Monoclinic CsKPH5 from first principles

CsKPH5 was derived from Cs2NH5 (P1) by replacing 50% of the Cs by K in an ordered pattern, then replacing N by P.

Method
VASP relaxed the cell in HSE06, with PBE PAW potentials (H, P, K_sv, Cs_sv), a 520 eV cutoff, Gaussian smearing of 0.02 eV, 25% exact exchange screened at 0.2 1/Å, and energies, forces and stresses corrected to twice the k-points along each axis by r2SCAN's change. A copy was also relaxed with r2SCAN (VASP).

Computing times, on virtual CPUs of a shared Intel Xeon server
Method | k-points | One run
HSE06 (VASP) | 4×4×2 | not given
r2SCAN (VASP) | 6×6×4 | not given
SCAN (VASP) | 6×6×4 | not given
TASK (GPAW) | 6×6×4 | 9.1 min on 2 CPUs
DD-RSH-CAM (VASP) | 4×4×2 | not given
One run is the wall time to compute the 8-atom cell from scratch, at fixed geometry with those k-points, plus any analysis of its bands, orbitals and charges, which differs between methods. One run of DD-RSH-CAM (VASP) leaves out the run for its permittivity. Semilocal runs correct the energies, forces and stresses of HSE06 (VASP) for a coarse k-mesh, and a single run's time leaves them out.

An atom moved by 2.3 Å as the cell relaxed, so its bonds may not be those that it was built with. The cell's proportions changed by 66% as it relaxed. The formation energy's elemental references include orthorhombic P. The HSE06 k-mesh is coarse, which can put its gap about 0.05 eV off.

Structure
The crystal is monoclinic (Cm). Its primitive cell in JSON:
{"lattice_angstrom": [[4.3421, 0.0264, -0.006], [2.1465, 4.0494, -0.0236], [0.0106, 0.4038, 9.4444]], "species": ["H", "H", "H", "H", "H", "P", "K", "Cs"], "fractional": [[0.35, 0.3086, 0.9229], [0.5157, 0.4992, 0.7704], [0.6511, 0.7064, 0.2243], [0.5293, 0.95, 0.7601], [0.9936, 0.4992, 0.7704], [0.6793, 0.6499, 0.6839], [0.0322, 0.9441, 0.0083], [0.3367, 0.3351, 0.3676]]}

Properties
Property | Method and value
Band gap (eV) | HSE06 gives 3.40, r2SCAN gives 2.75
Formation energy (eV/atom) | HSE06 gives −0.073, r2SCAN gives −0.113
Volume per atom (Å³) | HSE06 gives 20.70, r2SCAN gives 19.04

In HSE06 the gap is indirect; the valence edge is mainly H s and P p. The hybrid DD-RSH-CAM in the program VASP disagrees on the band gap, giving 4.52 eV.

Stability
At 0 K, the machine-learned potential PET-MAD-S 1.6 finds a vibration that is very soft or unstable.